Monoclinic Ba2NiB2O6 from first principles

The starting structure is a calculated one from the Open Quantum Materials Database.

Method
The geometry is from r2SCAN (VASP, 520 eV cutoff) under symmetry constraints. Single-point runs followed with the hybrid HSE06 (VASP). Values from PBEsol (Quantum ESPRESSO) and the machine-learned potential SevenNet-l3i5 follow a separate relaxation.

Computing times, on virtual CPUs of a shared AMD EPYC server
Method | k-points | One run
r2SCAN (VASP) | 6×6×5 | not given
r2SCAN (GPAW) | 6×6×5 | 10 min on 8 CPUs
PBEsol (Quantum ESPRESSO) | 6×6×5 | not given
N12-SX (VASP) | 3×3×3 | not given
HSE06 (VASP) | 3×3×3 | not given
SevenNet-l3i5 | n/a | under 1 s on 1 CPU
PBEsol+DMFT (w2dynamics) | 8×8×6 | not given
One run is the wall time to compute the 11-atom cell from scratch, at fixed geometry with those k-points, plus any analysis of its bands, orbitals and charges, which differs between methods. DMFT's k-points and times are for primitive cells, which can have fewer atoms, and one run covers its bands and all the iterations of its loop.

The spins were started parallel, and another order may lie lower.

Structure
{"space_group": "C2/m (No. 12)", "abc_angstrom": [9.311, 5.302, 6.221], "angles": [90, 117.97, 90], "sites": [["B", "4i", 0.4183, 0, 0.2269], ["O", "4i", 0.2624, 0, 0.2022], ["O", "8j", 0.4976, 0.2263, 0.2405], ["Ni", "2a", 0, 0, 0], ["Ba", "4i", 0.2181, 0, 0.6733]]}

Ni has 6 O at 2.09 to 2.16 Å.

Properties
Property | r2SCAN | HSE06 | PBEsol | SevenNet-l3i5
Band gap (eV) | 2.46 | 4.83 | 0.68 | n/a
Formation energy (eV/atom) | −2.668 | n/a | −2.385 | n/a
Spin moment per atom (μB) | 0.18 | 0.18 | 0.18 | n/a
Volume per atom (Å³) | 12.33 | n/a | 12.14 | 13.12
Bulk modulus (GPa) | n/a | n/a | n/a | 70
Harmonic-mean electron mass (m_e) | 1.995 | n/a | 1.962 | n/a

In r2SCAN the valence edge is mainly Ni d and O p; the conduction edge is mainly Ni d. In VASP, PBEsol gives a band gap of 0.81 eV (while in Quantum ESPRESSO it gives 0.68 eV). Dynamical mean-field theory (PBEsol+DMFT in w2dynamics; U = 8.9 eV and J = 0.93 eV on Ni d; a static U of 8 eV on O p) describes the paramagnet at 600 K. Such results depend on U and J, and a gap is typically 0.6 eV off. The paramagnet is an insulator, whose states are 62% Ni d just below the gap and 70% just above. It has a gap of about 5.5 eV and unscreened d moments of up to 1.9 μB.

Stability
At 0 K, PBEsol in the program VASP finds almost no stiffness against one strain.